Relaxed structures: NbTi2W3N6

Hydrostatic pressure was applied to NbTi2W3N6. The atoms and the lattice relaxed at each pressure.

NbTi2W3N6 (P3m1), relaxed in SCAN (VASP):
{"group": "P3m1", "cell": {"a": 2.859, "c": 16.957}, "sites": [["N", "1b", "1/3", "2/3", 0.2492], ["N", "1b", "1/3", "2/3", 0.5747], ["N", "1b", "1/3", "2/3", 0.9221], ["N", "1c", "2/3", "1/3", 0.0916], ["N", "1c", "2/3", "1/3", 0.4071], ["N", "1c", "2/3", "1/3", 0.7555], ["Nb", "1a", 0, 0, 0.6649], ["Ti", "1a", 0, 0, 0.1706], ["Ti", "1a", 0, 0, 0.3282], ["W", "1a", 0, 0, 0.0067], ["W", "1a", 0, 0, 0.4921], ["W", "1a", 0, 0, 0.8372]]}

NbTi2W3N6 (P3m1), at 2.5 GPa, relaxed in r2SCAN (VASP):
{"group": "P3m1", "cell": {"a": 2.864, "c": 16.913}, "sites": [["N", "1b", "1/3", "2/3", 0.2495], ["N", "1b", "1/3", "2/3", 0.5765], ["N", "1b", "1/3", "2/3", 0.9216], ["N", "1c", "2/3", "1/3", 0.0921], ["N", "1c", "2/3", "1/3", 0.4072], ["N", "1c", "2/3", "1/3", 0.7533], ["Nb", "1a", 0, 0, 0.6648], ["Ti", "1a", 0, 0, 0.1709], ["Ti", "1a", 0, 0, 0.3285], ["W", "1a", 0, 0, 0.0067], ["W", "1a", 0, 0, 0.4927], ["W", "1a", 0, 0, 0.8363]]}

NbTi2W3N6 (P3m1), at 2.5 GPa, relaxed in PBEsol (VASP):
{"group": "P3m1", "cell": {"a": 2.844, "c": 16.839}, "sites": [["N", "1b", "1/3", "2/3", 0.2496], ["N", "1b", "1/3", "2/3", 0.5771], ["N", "1b", "1/3", "2/3", 0.9212], ["N", "1c", "2/3", "1/3", 0.0907], ["N", "1c", "2/3", "1/3", 0.4086], ["N", "1c", "2/3", "1/3", 0.753], ["Nb", "1a", 0, 0, 0.6648], ["Ti", "1a", 0, 0, 0.1708], ["Ti", "1a", 0, 0, 0.3286], ["W", "1a", 0, 0, 0.0064], ["W", "1a", 0, 0, 0.493], ["W", "1a", 0, 0, 0.8361]]}

NbTi2W3N6 (P3m1), at 5 GPa, relaxed in r2SCAN (VASP):
{"group": "P3m1", "cell": {"a": 2.856, "c": 16.883}, "sites": [["N", "1b", "1/3", "2/3", 0.2496], ["N", "1b", "1/3", "2/3", 0.5765], ["N", "1b", "1/3", "2/3", 0.9216], ["N", "1c", "2/3", "1/3", 0.0921], ["N", "1c", "2/3", "1/3", 0.4072], ["N", "1c", "2/3", "1/3", 0.7532], ["Nb", "1a", 0, 0, 0.6647], ["Ti", "1a", 0, 0, 0.171], ["Ti", "1a", 0, 0, 0.3284], ["W", "1a", 0, 0, 0.0068], ["W", "1a", 0, 0, 0.4926], ["W", "1a", 0, 0, 0.8363]]}

NbTi2W3N6 (P3m1), at 5 GPa, relaxed in PBEsol (VASP):
{"group": "P3m1", "cell": {"a": 2.837, "c": 16.81}, "sites": [["N", "1b", "1/3", "2/3", 0.2496], ["N", "1b", "1/3", "2/3", 0.5771], ["N", "1b", "1/3", "2/3", 0.9212], ["N", "1c", "2/3", "1/3", 0.0909], ["N", "1c", "2/3", "1/3", 0.4085], ["N", "1c", "2/3", "1/3", 0.7529], ["Nb", "1a", 0, 0, 0.6648], ["Ti", "1a", 0, 0, 0.1709], ["Ti", "1a", 0, 0, 0.3285], ["W", "1a", 0, 0, 0.0065], ["W", "1a", 0, 0, 0.493], ["W", "1a", 0, 0, 0.8361]]}

NbTi2W3N6 (P3m1), at 7.5 GPa, relaxed in r2SCAN (VASP):
{"group": "P3m1", "cell": {"a": 2.849, "c": 16.855}, "sites": [["N", "1b", "1/3", "2/3", 0.2496], ["N", "1b", "1/3", "2/3", 0.5765], ["N", "1b", "1/3", "2/3", 0.9216], ["N", "1c", "2/3", "1/3", 0.0922], ["N", "1c", "2/3", "1/3", 0.4071], ["N", "1c", "2/3", "1/3", 0.7532], ["Nb", "1a", 0, 0, 0.6647], ["Ti", "1a", 0, 0, 0.171], ["Ti", "1a", 0, 0, 0.3284], ["W", "1a", 0, 0, 0.0068], ["W", "1a", 0, 0, 0.4926], ["W", "1a", 0, 0, 0.8363]]}

NbTi2W3N6 (P3m1), at 7.5 GPa, relaxed in PBEsol (VASP):
{"group": "P3m1", "cell": {"a": 2.83, "c": 16.782}, "sites": [["N", "1b", "1/3", "2/3", 0.2496], ["N", "1b", "1/3", "2/3", 0.5771], ["N", "1b", "1/3", "2/3", 0.9213], ["N", "1c", "2/3", "1/3", 0.091], ["N", "1c", "2/3", "1/3", 0.4084], ["N", "1c", "2/3", "1/3", 0.7528], ["Nb", "1a", 0, 0, 0.6648], ["Ti", "1a", 0, 0, 0.1709], ["Ti", "1a", 0, 0, 0.3285], ["W", "1a", 0, 0, 0.0065], ["W", "1a", 0, 0, 0.4929], ["W", "1a", 0, 0, 0.8361]]}

NbTi2W3N6 (P3m1), at 10 GPa, relaxed in r2SCAN (VASP):
{"group": "P3m1", "cell": {"a": 2.842, "c": 16.827}, "sites": [["N", "1b", "1/3", "2/3", 0.2496], ["N", "1b", "1/3", "2/3", 0.5765], ["N", "1b", "1/3", "2/3", 0.9216], ["N", "1c", "2/3", "1/3", 0.0923], ["N", "1c", "2/3", "1/3", 0.407], ["N", "1c", "2/3", "1/3", 0.7531], ["Nb", "1a", 0, 0, 0.6647], ["Ti", "1a", 0, 0, 0.171], ["Ti", "1a", 0, 0, 0.3284], ["W", "1a", 0, 0, 0.0069], ["W", "1a", 0, 0, 0.4926], ["W", "1a", 0, 0, 0.8363]]}

NbTi2W3N6 (P3m1), at 10 GPa, relaxed in PBEsol (VASP):
{"group": "P3m1", "cell": {"a": 2.824, "c": 16.754}, "sites": [["N", "1b", "1/3", "2/3", 0.2496], ["N", "1b", "1/3", "2/3", 0.5771], ["N", "1b", "1/3", "2/3", 0.9213], ["N", "1c", "2/3", "1/3", 0.0911], ["N", "1c", "2/3", "1/3", 0.4083], ["N", "1c", "2/3", "1/3", 0.7528], ["Nb", "1a", 0, 0, 0.6648], ["Ti", "1a", 0, 0, 0.1709], ["Ti", "1a", 0, 0, 0.3285], ["W", "1a", 0, 0, 0.0066], ["W", "1a", 0, 0, 0.4929], ["W", "1a", 0, 0, 0.8361]]}

NbTi2W3N6 (P3m1), at 10 GPa, relaxed in SCAN (VASP):
{"group": "P3m1", "cell": {"a": 2.831, "c": 16.852}, "sites": [["N", "1b", "1/3", "2/3", 0.2494], ["N", "1b", "1/3", "2/3", 0.575], ["N", "1b", "1/3", "2/3", 0.9219], ["N", "1c", "2/3", "1/3", 0.0917], ["N", "1c", "2/3", "1/3", 0.4071], ["N", "1c", "2/3", "1/3", 0.7549], ["Nb", "1a", 0, 0, 0.6647], ["Ti", "1a", 0, 0, 0.1708], ["Ti", "1a", 0, 0, 0.3286], ["W", "1a", 0, 0, 0.0068], ["W", "1a", 0, 0, 0.4922], ["W", "1a", 0, 0, 0.837]]}
